Computed properties of Hf3CN2 (Cmmm)

Hf3CN2 was built from Hf3CN2 (I4/mmm; itself made from HfN by substitution) by rearranging the C and N atoms into a pattern of space group Cmmm.

How was it computed?
Our DFT code relaxed the cell in r2SCAN, with our DFT code's soft PAW datasets, plane waves to 500 eV, Gaussian smearing of 0.1 eV. A copy was also relaxed with PBE (Quantum ESPRESSO) and the machine-learned potential PET-OMat-S.

Computing times, on virtual CPUs of a shared Intel Xeon (Granite Rapids) server
Method | k-points | One run
r2SCAN (our DFT code) | 7×7×7 | 3.5 min on 2 CPUs
r2SCAN (VASP) | 7×7×7 | not given
PBE (Quantum ESPRESSO) | 7×7×7 | not given
r2SCAN+rVV10 (VASP) | 7×7×7 | not given
PET-OMat-S | n/a | under 1 s on 1 CPU
One run is the wall time to compute the 12-atom cell from scratch, at fixed geometry with those k-points, plus any analysis of its bands, orbitals and charges, which differs between methods.

The density of states is a broadened average over interpolated bands, and can be 20% or more from the value at the Fermi level itself. The formation energy's elemental references include diamond-cubic C.

Where are the atoms?
data_Hf3CN2
_symmetry_space_group_name_H-M 'Cmmm'
_symmetry_Int_Tables_number 65
_cell_length_a 4.567
_cell_length_b 13.694
_cell_length_c 4.561
_cell_angle_alpha 90
_cell_angle_beta 90
_cell_angle_gamma 90
loop_
_atom_site_label
_atom_site_fract_x
_atom_site_fract_y
_atom_site_fract_z
C1 0 0.3339 0.5
N1 0 0.165 0
N2 0 0 0.5
N3 0 0.5 0
Hf1 0 0 0
Hf2 0 0.5 0.5
Hf3 0 0.3332 0
Hf4 0 0.168 0.5

What is known of its stability?
At 0 K, PET-OMat-S finds no imaginary vibration in a supercell of 48 atoms. In r2SCAN another ordering, of space group Cmcm, lies 5 meV/atom lower.

What does the calculation predict?
Property | Method and value
Formation energy (eV/atom) | r2SCAN gives −1.694, PBE gives −1.538, PET-OMat-S gives −1.588
Volume per atom (Å³) | r2SCAN gives 11.89, PBE gives 12.00, PET-OMat-S gives 11.96
Bulk modulus (GPa) | PET-OMat-S gives 250
Density of states within 0.4 eV of E_F (states/eV per atom) | r2SCAN gives 0.23, PBE gives 0.24

It has no band gap in r2SCAN, and the states at the Fermi level are mainly Hf d.